Relaxed structures: SrSb4O6Br2

Biaxial strain was applied to SrSb4O6Br2 in the (001) plane. Positive strain is tensile. The atoms and the rest of the lattice relaxed, so that the only stress is the imposed one.

SrSb4O6Br2 (I4/mmm), relaxed in HSE06+D3 (VASP):
{"group": "I4/mmm", "cell": {"a": 3.78, "c": 32.625}, "sites": [["Br", "4e", 0, 0, 0.1657], ["O", "4d", 0, 0.5, 0.25], ["O", "8g", 0, 0.5, 0.0515], ["Sb", "4e", 0, 0, 0.287], ["Sb", "4e", 0, 0, 0.4216], ["Sr", "2a", 0, 0, 0]]}

SrSb4O6Br2 (I4/mmm), relaxed in vdW-DF3-opt1 (Quantum ESPRESSO):
{"group": "I4/mmm", "cell": {"a": 3.832, "c": 31.287}, "sites": [["Br", "4e", 0, 0, 0.162], ["O", "4d", 0, 0.5, 0.25], ["O", "8g", 0, 0.5, 0.0527], ["Sb", "4e", 0, 0, 0.2888], ["Sb", "4e", 0, 0, 0.4188], ["Sr", "2a", 0, 0, 0]]}

SrSb4O6Br2 (I4/mmm), relaxed in r2SCAN+D3(BJ)-ATM (our DFT code):
{"group": "I4/mmm", "cell": {"a": 3.799, "c": 32.258}, "sites": [["Br", "4e", 0, 0, 0.1643], ["O", "4d", 0, 0.5, 0.25], ["O", "8g", 0, 0.5, 0.0518], ["Sb", "4e", 0, 0, 0.2875], ["Sb", "4e", 0, 0, 0.421], ["Sr", "2a", 0, 0, 0]]}

SrSb4O6Br2 (I4/mmm), -1.5% biaxial strain in the (001) plane, relaxed in HSE06+D3 (VASP):
{"group": "I4/mmm", "cell": {"a": 3.723, "c": 33.463}, "sites": [["Br", "4e", 0, 0, 0.1663], ["O", "4d", 0, 0.5, 0.25], ["O", "8g", 0, 0.5, 0.0507], ["Sb", "4e", 0, 0, 0.2867], ["Sb", "4e", 0, 0, 0.4223], ["Sr", "2a", 0, 0, 0]]}

SrSb4O6Br2 (I4/mmm), -1.5% biaxial strain in the (001) plane, relaxed in rVV10 (our DFT code):
{"group": "I4/mmm", "cell": {"a": 3.823, "c": 32.729}, "sites": [["Br", "4e", 0, 0, 0.1621], ["O", "4d", 0, 0.5, 0.25], ["O", "8g", 0, 0.5, 0.0516], ["Sb", "4e", 0, 0, 0.2881], ["Sb", "4e", 0, 0, 0.4203], ["Sr", "2a", 0, 0, 0]]}

SrSb4O6Br2 (I4/mmm), -1.5% biaxial strain in the (001) plane, relaxed in r2SCAN+D3(BJ) (our DFT code):
{"group": "I4/mmm", "cell": {"a": 3.741, "c": 32.71}, "sites": [["Br", "4e", 0, 0, 0.1642], ["O", "4d", 0, 0.5, 0.25], ["O", "8g", 0, 0.5, 0.0515], ["Sb", "4e", 0, 0, 0.2876], ["Sb", "4e", 0, 0, 0.421], ["Sr", "2a", 0, 0, 0]]}

SrSb4O6Br2 (I4/mmm), -1.5% biaxial strain in the (001) plane, relaxed in vdW-DF3-opt1 (Quantum ESPRESSO):
{"group": "I4/mmm", "cell": {"a": 3.775, "c": 31.936}, "sites": [["Br", "4e", 0, 0, 0.1623], ["O", "4d", 0, 0.5, 0.25], ["O", "8g", 0, 0.5, 0.0521], ["Sb", "4e", 0, 0, 0.2887], ["Sb", "4e", 0, 0, 0.4192], ["Sr", "2a", 0, 0, 0]]}

SrSb4O6Br2 (I4/mmm), -1.5% biaxial strain in the (001) plane, relaxed in r2SCAN+D3(BJ)-ATM (our DFT code):
{"group": "I4/mmm", "cell": {"a": 3.743, "c": 32.998}, "sites": [["Br", "4e", 0, 0, 0.1647], ["O", "4d", 0, 0.5, 0.25], ["O", "8g", 0, 0.5, 0.0511], ["Sb", "4e", 0, 0, 0.2873], ["Sb", "4e", 0, 0, 0.4216], ["Sr", "2a", 0, 0, 0]]}

SrSb4O6Br2 (I4/mmm), -0.75% biaxial strain in the (001) plane, relaxed in HSE06+D3 (VASP):
{"group": "I4/mmm", "cell": {"a": 3.752, "c": 33.016}, "sites": [["Br", "4e", 0, 0, 0.1659], ["O", "4d", 0, 0.5, 0.25], ["O", "8g", 0, 0.5, 0.0511], ["Sb", "4e", 0, 0, 0.2869], ["Sb", "4e", 0, 0, 0.4219], ["Sr", "2a", 0, 0, 0]]}

SrSb4O6Br2 (I4/mmm), -0.75% biaxial strain in the (001) plane, relaxed in rVV10 (our DFT code):
{"group": "I4/mmm", "cell": {"a": 3.852, "c": 32.408}, "sites": [["Br", "4e", 0, 0, 0.162], ["O", "4d", 0, 0.5, 0.25], ["O", "8g", 0, 0.5, 0.0518], ["Sb", "4e", 0, 0, 0.2882], ["Sb", "4e", 0, 0, 0.4201], ["Sr", "2a", 0, 0, 0]]}

SrSb4O6Br2 (I4/mmm), -0.75% biaxial strain in the (001) plane, relaxed in r2SCAN+D3(BJ) (our DFT code):
{"group": "I4/mmm", "cell": {"a": 3.77, "c": 32.345}, "sites": [["Br", "4e", 0, 0, 0.164], ["O", "4d", 0, 0.5, 0.25], ["O", "8g", 0, 0.5, 0.0519], ["Sb", "4e", 0, 0, 0.2877], ["Sb", "4e", 0, 0, 0.4207], ["Sr", "2a", 0, 0, 0]]}

SrSb4O6Br2 (I4/mmm), -0.75% biaxial strain in the (001) plane, relaxed in vdW-DF3-opt1 (Quantum ESPRESSO):
{"group": "I4/mmm", "cell": {"a": 3.803, "c": 31.587}, "sites": [["Br", "4e", 0, 0, 0.1621], ["O", "4d", 0, 0.5, 0.25], ["O", "8g", 0, 0.5, 0.0524], ["Sb", "4e", 0, 0, 0.2888], ["Sb", "4e", 0, 0, 0.419], ["Sr", "2a", 0, 0, 0]]}

SrSb4O6Br2 (I4/mmm), -0.75% biaxial strain in the (001) plane, relaxed in r2SCAN+D3(BJ)-ATM (our DFT code):
{"group": "I4/mmm", "cell": {"a": 3.771, "c": 32.617}, "sites": [["Br", "4e", 0, 0, 0.1645], ["O", "4d", 0, 0.5, 0.25], ["O", "8g", 0, 0.5, 0.0515], ["Sb", "4e", 0, 0, 0.2874], ["Sb", "4e", 0, 0, 0.4213], ["Sr", "2a", 0, 0, 0]]}

SrSb4O6Br2 (I4/mmm), +0.75% biaxial strain in the (001) plane, relaxed in HSE06+D3 (VASP):
{"group": "I4/mmm", "cell": {"a": 3.808, "c": 32.226}, "sites": [["Br", "4e", 0, 0, 0.1655], ["O", "4d", 0, 0.5, 0.25], ["O", "8g", 0, 0.5, 0.0519], ["Sb", "4e", 0, 0, 0.2872], ["Sb", "4e", 0, 0, 0.4212], ["Sr", "2a", 0, 0, 0]]}

SrSb4O6Br2 (I4/mmm), +0.75% biaxial strain in the (001) plane, relaxed in rVV10 (our DFT code):
{"group": "I4/mmm", "cell": {"a": 3.911, "c": 31.784}, "sites": [["Br", "4e", 0, 0, 0.1618], ["O", "4d", 0, 0.5, 0.25], ["O", "8g", 0, 0.5, 0.0523], ["Sb", "4e", 0, 0, 0.2883], ["Sb", "4e", 0, 0, 0.4199], ["Sr", "2a", 0, 0, 0]]}

SrSb4O6Br2 (I4/mmm), +0.75% biaxial strain in the (001) plane, relaxed in r2SCAN+D3(BJ) (our DFT code):
{"group": "I4/mmm", "cell": {"a": 3.827, "c": 31.656}, "sites": [["Br", "4e", 0, 0, 0.1637], ["O", "4d", 0, 0.5, 0.25], ["O", "8g", 0, 0.5, 0.0525], ["Sb", "4e", 0, 0, 0.2879], ["Sb", "4e", 0, 0, 0.4202], ["Sr", "2a", 0, 0, 0]]}

SrSb4O6Br2 (I4/mmm), +0.75% biaxial strain in the (001) plane, relaxed in vdW-DF3-opt1 (Quantum ESPRESSO):
{"group": "I4/mmm", "cell": {"a": 3.861, "c": 30.985}, "sites": [["Br", "4e", 0, 0, 0.1619], ["O", "4d", 0, 0.5, 0.25], ["O", "8g", 0, 0.5, 0.0529], ["Sb", "4e", 0, 0, 0.2889], ["Sb", "4e", 0, 0, 0.4187], ["Sr", "2a", 0, 0, 0]]}

SrSb4O6Br2 (I4/mmm), +0.75% biaxial strain in the (001) plane, relaxed in r2SCAN+D3(BJ)-ATM (our DFT code):
{"group": "I4/mmm", "cell": {"a": 3.828, "c": 31.903}, "sites": [["Br", "4e", 0, 0, 0.1642], ["O", "4d", 0, 0.5, 0.25], ["O", "8g", 0, 0.5, 0.0521], ["Sb", "4e", 0, 0, 0.2877], ["Sb", "4e", 0, 0, 0.4208], ["Sr", "2a", 0, 0, 0]]}

SrSb4O6Br2 (I4/mmm), +1.5% biaxial strain in the (001) plane, relaxed in HSE06+D3 (VASP):
{"group": "I4/mmm", "cell": {"a": 3.837, "c": 31.835}, "sites": [["Br", "4e", 0, 0, 0.1652], ["O", "4d", 0, 0.5, 0.25], ["O", "8g", 0, 0.5, 0.0523], ["Sb", "4e", 0, 0, 0.2873], ["Sb", "4e", 0, 0, 0.4209], ["Sr", "2a", 0, 0, 0]]}

SrSb4O6Br2 (I4/mmm), +1.5% biaxial strain in the (001) plane, relaxed in rVV10 (our DFT code):
{"group": "I4/mmm", "cell": {"a": 3.94, "c": 31.493}, "sites": [["Br", "4e", 0, 0, 0.1618], ["O", "4d", 0, 0.5, 0.25], ["O", "8g", 0, 0.5, 0.0525], ["Sb", "4e", 0, 0, 0.2884], ["Sb", "4e", 0, 0, 0.4199], ["Sr", "2a", 0, 0, 0]]}

SrSb4O6Br2 (I4/mmm), +1.5% biaxial strain in the (001) plane, relaxed in r2SCAN+D3(BJ) (our DFT code):
{"group": "I4/mmm", "cell": {"a": 3.855, "c": 31.339}, "sites": [["Br", "4e", 0, 0, 0.1636], ["O", "4d", 0, 0.5, 0.25], ["O", "8g", 0, 0.5, 0.0527], ["Sb", "4e", 0, 0, 0.288], ["Sb", "4e", 0, 0, 0.4201], ["Sr", "2a", 0, 0, 0]]}

SrSb4O6Br2 (I4/mmm), +1.5% biaxial strain in the (001) plane, relaxed in vdW-DF3-opt1 (Quantum ESPRESSO):
{"group": "I4/mmm", "cell": {"a": 3.89, "c": 30.699}, "sites": [["Br", "4e", 0, 0, 0.1618], ["O", "4d", 0, 0.5, 0.25], ["O", "8g", 0, 0.5, 0.0531], ["Sb", "4e", 0, 0, 0.2889], ["Sb", "4e", 0, 0, 0.4187], ["Sr", "2a", 0, 0, 0]]}

SrSb4O6Br2 (I4/mmm), +1.5% biaxial strain in the (001) plane, relaxed in r2SCAN+D3(BJ)-ATM (our DFT code):
{"group": "I4/mmm", "cell": {"a": 3.857, "c": 31.573}, "sites": [["Br", "4e", 0, 0, 0.164], ["O", "4d", 0, 0.5, 0.25], ["O", "8g", 0, 0.5, 0.0524], ["Sb", "4e", 0, 0, 0.2877], ["Sb", "4e", 0, 0, 0.4206], ["Sr", "2a", 0, 0, 0]]}

SrSb4O6Br2 (I4/mmm), +1.5% biaxial strain in the (001) plane, other dimensions held, relaxed in HSE06+D3 (VASP):
{"group": "I4/mmm", "cell": {"a": 3.837, "c": 32.632}, "sites": [["Br", "4e", 0, 0, 0.1668], ["O", "4d", 0, 0.5, 0.25], ["O", "8g", 0, 0.5, 0.0511], ["Sb", "4e", 0, 0, 0.2864], ["Sb", "4e", 0, 0, 0.4226], ["Sr", "2a", 0, 0, 0]]}

SrSb4O6Br2 (I4/mmm), +1.5% biaxial strain in the (001) plane, other dimensions held, relaxed in rVV10 (our DFT code):
{"group": "I4/mmm", "cell": {"a": 3.94, "c": 32.087}, "sites": [["Br", "4e", 0, 0, 0.1627], ["O", "4d", 0, 0.5, 0.25], ["O", "8g", 0, 0.5, 0.0518], ["Sb", "4e", 0, 0, 0.2877], ["Sb", "4e", 0, 0, 0.421], ["Sr", "2a", 0, 0, 0]]}

SrSb4O6Br2 (I4/mmm), +1.5% biaxial strain in the (001) plane, other dimensions held, relaxed in r2SCAN+D3(BJ) (our DFT code):
{"group": "I4/mmm", "cell": {"a": 3.855, "c": 31.984}, "sites": [["Br", "4e", 0, 0, 0.1647], ["O", "4d", 0, 0.5, 0.25], ["O", "8g", 0, 0.5, 0.0519], ["Sb", "4e", 0, 0, 0.2873], ["Sb", "4e", 0, 0, 0.4214], ["Sr", "2a", 0, 0, 0]]}

SrSb4O6Br2 (I4/mmm), +1.5% biaxial strain in the (001) plane, other dimensions held, relaxed in vdW-DF3-opt1 (Quantum ESPRESSO):
{"group": "I4/mmm", "cell": {"a": 3.89, "c": 31.283}, "sites": [["Br", "4e", 0, 0, 0.1629], ["O", "4d", 0, 0.5, 0.25], ["O", "8g", 0, 0.5, 0.0524], ["Sb", "4e", 0, 0, 0.2882], ["Sb", "4e", 0, 0, 0.4198], ["Sr", "2a", 0, 0, 0]]}

SrSb4O6Br2 (I4/mmm), +1.5% biaxial strain in the (001) plane, other dimensions held, relaxed in r2SCAN+D3(BJ)-ATM (our DFT code):
{"group": "I4/mmm", "cell": {"a": 3.857, "c": 32.251}, "sites": [["Br", "4e", 0, 0, 0.1653], ["O", "4d", 0, 0.5, 0.25], ["O", "8g", 0, 0.5, 0.0515], ["Sb", "4e", 0, 0, 0.287], ["Sb", "4e", 0, 0, 0.422], ["Sr", "2a", 0, 0, 0]]}
